Relaxed structures: La2Ir5PtCd

Hydrostatic pressure was applied to La2Ir5PtCd. The atoms and the lattice relaxed at each pressure.

La2Ir5PtCd (Cm), relaxed in r2SCAN (VASP):
{"group": "Cm", "cell": {"a": 9.783, "b": 5.634, "c": 6.368, "beta": 91.18}, "sites": [["Cd", "2a", 0.4963, 0.5, 0.9988], ["Ir", "2a", 0.3183, 0.5, 0.6485], ["Ir", "4b", 0.0871, 0.2731, 0.6642], ["Ir", "4b", 0.4159, 0.2294, 0.3439], ["La", "2a", 0.1696, 0.5, 0.1703], ["La", "2a", 0.3308, 0, 0.8258], ["Pt", "2a", 0.1788, 0, 0.3403]]}

La2Ir5PtCd (Cm), relaxed in PBEsol (VASP):
{"group": "Cm", "cell": {"a": 9.686, "b": 5.57, "c": 6.326, "beta": 91.18}, "sites": [["Cd", "2a", 0.4965, 0.5, 0.9991], ["Ir", "2a", 0.319, 0.5, 0.6483], ["Ir", "4b", 0.0866, 0.2709, 0.6643], ["Ir", "4b", 0.416, 0.2317, 0.3436], ["La", "2a", 0.1694, 0.5, 0.168], ["La", "2a", 0.3313, 0, 0.8277], ["Pt", "2a", 0.1786, 0, 0.341]]}

La2Ir5PtCd (Cm), relaxed in BEEF-vdW (VASP):
{"group": "Cm", "cell": {"a": 9.896, "b": 5.706, "c": 6.395, "beta": 91.1}, "sites": [["Cd", "2a", 0.4959, 0.5, 0.9988], ["Ir", "2a", 0.3179, 0.5, 0.649], ["Ir", "4b", 0.0874, 0.2736, 0.6648], ["Ir", "4b", 0.4159, 0.2291, 0.3437], ["La", "2a", 0.1692, 0.5, 0.1702], ["La", "2a", 0.3311, 0, 0.8255], ["Pt", "2a", 0.1794, 0, 0.3394]]}

La2Ir5PtCd (Cm), at 5 GPa, relaxed in r2SCAN (VASP):
{"group": "Cm", "cell": {"a": 9.699, "b": 5.577, "c": 6.29, "beta": 91.28}, "sites": [["Cd", "2a", 0.4962, 0.5, 0.999], ["Ir", "2a", 0.3184, 0.5, 0.6491], ["Ir", "4b", 0.0871, 0.2716, 0.666], ["Ir", "4b", 0.416, 0.2304, 0.3421], ["La", "2a", 0.1696, 0.5, 0.1656], ["La", "2a", 0.331, 0, 0.8308], ["Pt", "2a", 0.1787, 0, 0.3394]]}

La2Ir5PtCd (Cm), at 5 GPa, relaxed in PBEsol (VASP):
{"group": "Cm", "cell": {"a": 9.609, "b": 5.517, "c": 6.25, "beta": 91.32}, "sites": [["Cd", "2a", 0.4964, 0.5, 0.9992], ["Ir", "2a", 0.3189, 0.5, 0.6488], ["Ir", "4b", 0.0865, 0.2696, 0.6662], ["Ir", "4b", 0.4161, 0.2324, 0.3418], ["La", "2a", 0.1694, 0.5, 0.1633], ["La", "2a", 0.3314, 0, 0.8326], ["Pt", "2a", 0.1786, 0, 0.3402]]}

La2Ir5PtCd (Cm), at 5 GPa, relaxed in BEEF-vdW (VASP):
{"group": "Cm", "cell": {"a": 9.797, "b": 5.64, "c": 6.31, "beta": 91.21}, "sites": [["Cd", "2a", 0.4958, 0.5, 0.9988], ["Ir", "2a", 0.3182, 0.5, 0.6496], ["Ir", "4b", 0.0873, 0.272, 0.6666], ["Ir", "4b", 0.4158, 0.2302, 0.3417], ["La", "2a", 0.1692, 0.5, 0.1656], ["La", "2a", 0.3315, 0, 0.8308], ["Pt", "2a", 0.1791, 0, 0.3386]]}

La2Ir5PtCd (Cm), at 10 GPa, relaxed in r2SCAN (VASP):
{"group": "Cm", "cell": {"a": 9.626, "b": 5.527, "c": 6.227, "beta": 91.41}, "sites": [["Cd", "2a", 0.4961, 0.5, 0.9991], ["Ir", "2a", 0.3185, 0.5, 0.6493], ["Ir", "4b", 0.0869, 0.2704, 0.6675], ["Ir", "4b", 0.4161, 0.2312, 0.3405], ["La", "2a", 0.1696, 0.5, 0.1619], ["La", "2a", 0.3312, 0, 0.8346], ["Pt", "2a", 0.1786, 0, 0.339]]}

La2Ir5PtCd (Cm), at 10 GPa, relaxed in PBEsol (VASP):
{"group": "Cm", "cell": {"a": 9.542, "b": 5.472, "c": 6.188, "beta": 91.47}, "sites": [["Cd", "2a", 0.4962, 0.5, 0.9993], ["Ir", "2a", 0.3189, 0.5, 0.6489], ["Ir", "4b", 0.0864, 0.2687, 0.6677], ["Ir", "4b", 0.4163, 0.2329, 0.3402], ["La", "2a", 0.1695, 0.5, 0.1597], ["La", "2a", 0.3314, 0, 0.8364], ["Pt", "2a", 0.1786, 0, 0.3399]]}

La2Ir5PtCd (Cm), at 10 GPa, relaxed in BEEF-vdW (VASP):
{"group": "Cm", "cell": {"a": 9.713, "b": 5.583, "c": 6.243, "beta": 91.36}, "sites": [["Cd", "2a", 0.4957, 0.5, 0.9991], ["Ir", "2a", 0.3183, 0.5, 0.6497], ["Ir", "4b", 0.0871, 0.2707, 0.6681], ["Ir", "4b", 0.416, 0.231, 0.3402], ["La", "2a", 0.1693, 0.5, 0.1611], ["La", "2a", 0.3314, 0, 0.835], ["Pt", "2a", 0.179, 0, 0.3384]]}

La2Ir5PtCd (Cm), at 20 GPa, relaxed in r2SCAN (VASP):
{"group": "Cm", "cell": {"a": 9.499, "b": 5.443, "c": 6.128, "beta": 91.73}, "sites": [["Cd", "2a", 0.4959, 0.5, 0.9992], ["Ir", "2a", 0.3187, 0.5, 0.6489], ["Ir", "4b", 0.0866, 0.2687, 0.67], ["Ir", "4b", 0.4164, 0.2323, 0.3378], ["La", "2a", 0.1698, 0.5, 0.1565], ["La", "2a", 0.3312, 0, 0.8402], ["Pt", "2a", 0.1785, 0, 0.3395]]}

La2Ir5PtCd (Cm), at 20 GPa, relaxed in PBEsol (VASP):
{"group": "Cm", "cell": {"a": 9.424, "b": 5.395, "c": 6.089, "beta": 91.82}, "sites": [["Cd", "2a", 0.496, 0.5, 0.9994], ["Ir", "2a", 0.3188, 0.5, 0.6485], ["Ir", "4b", 0.0861, 0.2672, 0.6702], ["Ir", "4b", 0.4166, 0.2335, 0.3375], ["La", "2a", 0.1696, 0.5, 0.1544], ["La", "2a", 0.3315, 0, 0.8419], ["Pt", "2a", 0.1787, 0, 0.3402]]}

La2Ir5PtCd (Cm), at 20 GPa, relaxed in BEEF-vdW (VASP):
{"group": "Cm", "cell": {"a": 9.571, "b": 5.488, "c": 6.138, "beta": 91.73}, "sites": [["Cd", "2a", 0.4955, 0.5, 0.9992], ["Ir", "2a", 0.3184, 0.5, 0.6491], ["Ir", "4b", 0.0867, 0.2688, 0.6706], ["Ir", "4b", 0.4163, 0.2321, 0.3375], ["La", "2a", 0.1695, 0.5, 0.1557], ["La", "2a", 0.3315, 0, 0.8408], ["Pt", "2a", 0.179, 0, 0.339]]}
